Computed properties of YCuSSe (Cmm2)

This crystal was built from YAgSSe (P21) by relaxing it anew from a structure of space group Cmm2, then replacing Ag by Cu.

Structure relaxed by HSE06 in our DFT code. Also run on that structure: G0W0@PBEsol (VASP). Relaxed separately: r2SCAN (our DFT code).

Computing times, on virtual CPUs of a shared Intel Xeon server
Method | k-points | One run
HSE06 (our DFT code) | 4×4×7 | 2.2 min on 2 CPUs
r2SCAN (our DFT code) | 4×4×7 | 97 s on 1 CPU
r2SCAN+SOC (our DFT code) | 4×4×7 | 1.9 min on 2 CPUs
DD-r2SCANH (our DFT code) | 3×3×4 | 84 s on 2 CPUs
G0W0@PBEsol (VASP) | 2×2×4 | not given
evGW0@PBEsol (VASP) | 2×2×4 | not given
One run is the wall time to compute the 8-atom cell from scratch, at fixed geometry with those k-points, plus any analysis of its bands, orbitals and charges, which differs between methods. One run of DD-r2SCANH (our DFT code) leaves out the run for its permittivity.

A machine-learned potential finds that this structure, once disturbed, distorts and gains at least 34 meV per atom. The G0W0@PBEsol gap is rough, as its basis and k-mesh aren't fully converged. The formation energy's elemental references include the S8 molecule.

The crystal is orthorhombic (Cmm2). Its primitive cell in POSCAR format:
YCuSSe
1.0
4.4326 -4.6667 0
4.4326 4.6667 0
0 0 4.2492
S Se Y Cu
2 2 2 2
Direct
0.3014 0.3014 0.2011
0.6986 0.6986 0.2011
0.7978 0.2022 0.7277
0.2022 0.7978 0.7277
0 0 0.2215
0.5 0.5 0.7051
0 0.5 0.9882
0.5 0 0.9882

At 0 K, HSE06 finds no imaginary vibration at the zone centre, though r2SCAN finds a vibration that is very soft or unstable.

Property | HSE06 | G0W0@PBEsol | r2SCAN
Band gap (eV) | 1.99 | 1.57 | 1.19
Formation energy (eV/atom) | −1.502 | n/a | −1.476
Volume per atom (Å³) | 21.97 | n/a | 21.87
Harmonic-mean electron mass (m_e) | n/a | n/a | 0.361
Harmonic-mean hole mass (m_e) | n/a | n/a | 1.01

In HSE06 the gap is direct. The self-consistent evGW0@PBEsol in the program VASP gives a band gap of 1.80 eV. PBEsol in our DFT code disagrees on the harmonic-mean hole mass, giving 0.74 m_e. Local-orbital PBEsol in the program CP2K disagrees on the band gap, giving 0.68 eV.